Relaxed structures: Nb4GaGe

Films of Nb4GaGe with (101) faces were cut to different thicknesses. Each has the bulk's composition, and bare surfaces. Indices refer to the conventional cell of the ordered crystal (P4/mcc). The in-plane lattice was held at the bulk's, and all atoms relaxed.

Nb4GaGe (P4/mcc), relaxed in PBEsol:
{"group": "P4/mcc", "cell": {"a": 6.185, "c": 5.228}, "sites": [["Ga", "2a", 0, 0, 0.25], ["Ge", "2c", 0.5, 0.5, 0.25], ["Nb", "8m", 0.1578, 0.3447, 0]]}

The (101) surface of Nb4GaGe (P4/mcc), 4.0 Å film, relaxed in r2SCAN:
12
Lattice="6.2353 0 0 0 8.1558 0 0 0 15.7523" pbc="T T F"
Ge 3.173 3.266 6.498
Ga 6.223 7.223 6.588
Nb 1.05 4.701 6.746
Nb 4.171 0.747 6.807
Nb 0.965 1.623 7.586
Nb 4.046 5.694 7.621
Nb 2.19 7.219 8.132
Nb 5.27 3.134 8.166
Nb 2.064 4.01 8.946
Nb 5.186 0.056 9.007
Ga 0.013 5.689 9.164
Ge 3.062 1.491 9.254

The (101) surface of Nb4GaGe (P4/mcc), 4.0 Å film, relaxed in PBEsol:
12
Lattice="6.1847 0 0 0 8.0984 0 0 0 15.7523" pbc="T T F"
Ge 3.133 3.249 6.499
Ga 0 7.218 6.55
Nb 4.093 0.737 6.815
Nb 1.028 4.708 6.793
Nb 0.972 1.638 7.587
Nb 4.026 5.667 7.606
Nb 2.158 7.155 8.146
Nb 5.212 3.085 8.166
Nb 2.092 3.986 8.937
Nb 5.157 0.015 8.959
Ga 0 5.604 9.202
Ge 3.051 1.474 9.253

The (101) surface of Nb4GaGe (P4/mcc), 6.0 Å film, relaxed in r2SCAN:
18
Lattice="6.2353 0 0 0 8.1558 0 0 0 17.7487" pbc="T T F"
Ge 3.181 3.164 6.575
Ga 0.052 7.188 6.716
Nb 4.262 0.684 6.783
Nb 1.073 4.637 6.763
Nb 0.898 1.642 7.394
Nb 3.922 5.707 7.39
Nb 5.217 3.086 8.433
Nb 2.133 7.198 8.55
Ge 3.061 1.528 8.874
Ga 6.134 5.606 8.874
Nb 2.133 4.014 9.199
Nb 5.217 8.127 9.316
Nb 0.898 1.415 10.355
Nb 3.922 5.506 10.359
Nb 4.262 2.373 10.966
Ga 0.052 4.024 11.033
Nb 1.073 6.575 10.986
Ge 3.181 8.049 11.174

The (101) surface of Nb4GaGe (P4/mcc), 6.0 Å film, relaxed in PBEsol:
18
Lattice="6.1847 0 0 0 8.0984 0 0 0 17.7487" pbc="T T F"
Ge 3.169 3.138 6.605
Ga 0.087 7.1 6.698
Nb 4.215 0.629 6.8
Nb 0.978 4.51 6.763
Nb 0.903 1.623 7.409
Nb 3.904 5.664 7.407
Nb 5.179 3.087 8.48
Nb 2.115 7.159 8.555
Ge 3.049 1.518 8.874
Ga 6.106 5.567 8.874
Nb 2.115 3.974 9.193
Nb 5.179 8.046 9.269
Nb 0.903 1.413 10.34
Nb 3.904 5.47 10.341
Nb 4.215 2.406 10.948
Nb 0.978 6.624 10.986
Ga 0.087 4.033 11.051
Ge 3.169 7.996 11.144

The (101) surface of Nb4GaGe (P4/mcc), 8.0 Å film, relaxed in r2SCAN:
24
Lattice="6.2353 0 0 0 8.1558 0 0 0 19.7451" pbc="T T F"
Ge 3.219 3.195 6.596
Ga 0.107 7.197 6.652
Nb 4.243 0.638 6.777
Nb 1.025 4.601 6.759
Nb 0.975 1.652 7.343
Nb 4.052 5.728 7.324
Nb 5.252 3.08 8.436
Nb 2.159 7.15 8.46
Ge 3.093 1.546 8.91
Ga 6.2 5.617 8.921
Nb 2.163 4.009 9.167
Nb 5.251 8.081 9.199
Nb 0.984 1.432 10.546
Nb 4.072 5.504 10.578
Ga 0.036 3.896 10.824
Ge 3.142 7.967 10.835
Nb 4.076 2.363 11.285
Nb 0.984 6.433 11.309
Nb 2.184 3.785 12.422
Nb 5.26 7.861 12.402
Nb 1.992 0.72 12.968
Nb 5.211 4.912 12.986
Ga 6.128 2.316 13.093
Ge 3.016 6.318 13.149

The (101) surface of Nb4GaGe (P4/mcc), 8.0 Å film, relaxed in PBEsol:
24
Lattice="6.1847 0 0 0 8.0984 0 0 0 19.7451" pbc="T T F"
Ge 3.191 3.167 6.613
Ga 0.103 7.131 6.661
Nb 4.2 0.629 6.805
Nb 0.98 4.534 6.778
Nb 0.952 1.633 7.366
Nb 3.996 5.682 7.352
Nb 5.205 3.069 8.451
Nb 2.136 7.116 8.47
Ge 3.061 1.552 8.917
Ga 6.144 5.588 8.924
Nb 2.146 3.998 9.169
Nb 5.209 8.034 9.207
Nb 0.975 1.412 10.538
Nb 4.039 5.449 10.576
Ga 0.041 3.858 10.821
Ge 3.123 7.894 10.829
Nb 4.048 2.33 11.275
Nb 0.979 6.377 11.294
Nb 2.188 3.764 12.393
Nb 5.233 7.813 12.379
Nb 1.985 0.718 12.941
Nb 5.204 4.912 12.967
Ga 6.082 2.315 13.084
Ge 2.994 6.279 13.132

The (101) surface of Nb4GaGe (P4/mcc), 10.0 Å film, relaxed in r2SCAN:
30
Lattice="6.2353 0 0 0 8.1558 0 0 0 21.7415" pbc="T T F"
Ge 3.23 3.151 6.585
Ga 0.069 7.174 6.671
Nb 4.178 0.562 6.778
Nb 1.066 4.603 6.774
Nb 0.966 1.618 7.316
Nb 4.003 5.67 7.339
Nb 5.268 3.06 8.426
Nb 2.142 7.161 8.471
Ge 3.08 1.557 8.881
Ga 6.185 5.619 8.901
Nb 2.131 3.99 9.153
Nb 5.205 8.084 9.213
Nb 0.948 1.424 10.455
Nb 4.047 5.507 10.488
Ga 6.209 3.907 10.871
Ge 3.07 7.985 10.871
Nb 4.047 2.307 11.254
Nb 0.948 6.39 11.286
Nb 5.205 7.885 12.528
Nb 2.131 3.823 12.588
Ga 6.185 2.194 12.84
Ge 3.08 6.256 12.86
Nb 2.142 0.652 13.271
Nb 5.268 4.753 13.316
Nb 4.003 2.144 14.402
Nb 0.966 6.196 14.425
Nb 1.066 3.21 14.967
Nb 4.178 7.252 14.963
Ga 0.069 0.64 15.07
Ge 3.23 4.662 15.157

The (101) surface of Nb4GaGe (P4/mcc), 10.0 Å film, relaxed in PBEsol:
30
Lattice="6.1847 0 0 0 8.0984 0 0 0 21.7415" pbc="T T F"
Ge 3.206 3.122 6.622
Ga 0.086 7.112 6.685
Nb 4.137 0.543 6.813
Nb 1.017 4.53 6.806
Nb 0.949 1.601 7.348
Nb 3.972 5.631 7.366
Nb 5.23 3.06 8.45
Nb 2.136 7.123 8.491
Ge 3.059 1.566 8.895
Ga 6.14 5.601 8.918
Nb 2.109 3.974 9.173
Nb 5.17 8.042 9.219
Nb 0.944 1.412 10.451
Nb 4.011 5.463 10.484
Ga 6.16 3.879 10.871
Ge 3.057 7.928 10.871
Nb 4.011 2.295 11.258
Nb 0.944 6.346 11.291
Nb 5.17 7.815 12.522
Nb 2.109 3.785 12.568
Ga 6.14 2.158 12.824
Ge 3.059 6.192 12.847
Nb 2.136 0.635 13.251
Nb 5.23 4.699 13.291
Nb 3.972 2.128 14.376
Nb 0.949 6.157 14.394
Nb 1.017 3.228 14.935
Nb 4.137 7.216 14.929
Ga 0.086 0.647 15.056
Ge 3.206 4.637 15.119
